Relaxed structures: HfPt6Ga

One point defect at a time was put into HfPt6Ga: Hf vacancy; N interstitial. The perfect cell has 32 atoms. Its lattice was held, and the atoms relaxed.

A neutral Hf vacancy in HfPt6Ga (P4/mmm), 32-atom cell, relaxed in r2SCAN:
{"group": "I4/mmm", "cell": {"a": 7.942, "c": 15.754}, "sites": [["Ga", "4d", 0, 0.5, 0.25], ["Ga", "4e", 0, 0, 0.2462], ["Hf", "2b", 0, 0, 0.5], ["Hf", "4c", 0, 0.5, 0], ["Pt", "8f", 0.25, 0.25, 0.25], ["Pt", "8h", 0.2455, 0.2455, 0], ["Pt", "16n", 0, 0.2491, 0.126], ["Pt", "16n", 0, 0.2502, 0.3737]]}

A neutral Hf vacancy in HfPt6Ga (P4/mmm), 32-atom cell, relaxed in PBEsol:
{"group": "I4/mmm", "cell": {"a": 7.896, "c": 15.693}, "sites": [["Ga", "4d", 0, 0.5, 0.25], ["Ga", "4e", 0, 0, 0.2469], ["Hf", "2b", 0, 0, 0.5], ["Hf", "4c", 0, 0.5, 0], ["Pt", "8f", 0.25, 0.25, 0.25], ["Pt", "8h", 0.2454, 0.2454, 0], ["Pt", "16n", 0, 0.2486, 0.1257], ["Pt", "16n", 0, 0.2504, 0.3738]]}

A neutral N interstitial in HfPt6Ga (P4/mmm), 32-atom cell, relaxed in r2SCAN:
33
Lattice="0 7.9417 0 -7.9417 0 0 3.9708 3.9708 7.8769" pbc="T T T"
Hf -3.986 4.013 0.048
Hf -3.986 7.897 0.048
N -3.986 1.984 0.626
Pt -0.015 1.984 1.814
Pt -6.006 3.965 1.982
Pt -1.967 3.965 1.982
Pt -3.986 5.955 1.958
Pt -0.015 5.955 2.002
Pt -6.006 7.945 1.982
Pt -1.967 7.945 1.982
Pt -3.986 1.984 2.597
Pt -1.682 1.984 3.937
Pt 1.651 1.984 3.937
Ga -0.015 4.014 3.928
Pt -5.885 5.955 3.923
Pt -2.087 5.955 3.923
Ga -0.015 7.897 3.928
Ga -3.986 4.108 4.003
Ga -3.986 7.802 4.003
Pt -3.986 9.926 5.625
Pt -0.015 5.955 5.705
Pt -1.996 3.943 5.86
Pt 1.965 3.943 5.86
Pt -3.986 5.955 5.949
Pt -1.996 7.967 5.86
Pt 1.965 7.967 5.86
Pt -0.015 9.926 6.031
Pt -1.995 5.955 7.758
Pt 1.964 5.955 7.758
Hf -3.986 7.973 7.837
Hf -3.986 11.879 7.837
Pt -2.052 9.926 7.86
Pt 2.021 9.926 7.86

A neutral N interstitial in HfPt6Ga (P4/mmm), 32-atom cell, relaxed in PBEsol:
33
Lattice="0 7.8962 0 -7.8962 0 0 3.9481 3.9481 7.8465" pbc="T T T"
Hf -3.963 4.002 0.041
Hf -3.963 7.84 0.041
N -3.963 1.973 0.585
Pt -0.015 1.973 1.824
Pt -5.966 3.941 1.976
Pt -1.961 3.941 1.976
Pt -3.963 5.921 1.956
Pt -0.015 5.921 1.992
Pt -5.966 7.901 1.976
Pt -1.961 7.901 1.976
Pt -3.963 1.973 2.543
Ga -0.015 3.988 3.91
Pt -5.862 5.921 3.909
Pt -2.065 5.921 3.909
Ga -0.015 7.854 3.91
Pt -1.7 9.869 3.928
Pt 1.67 9.869 3.928
Ga -3.963 4.072 3.982
Ga -3.963 7.77 3.982
Pt -3.963 9.869 5.64
Pt -0.015 5.921 5.701
Pt -1.987 3.924 5.84
Pt 1.956 3.924 5.84
Pt -1.987 7.918 5.84
Pt 1.956 7.918 5.84
Pt -3.963 5.921 5.921
Pt -0.015 9.869 5.99
Pt -1.989 5.921 7.738
Pt 1.958 5.921 7.738
Hf -3.963 7.924 7.81
Pt -2.035 9.869 7.832
Pt 2.005 9.869 7.832
Hf -3.963 11.814 7.81
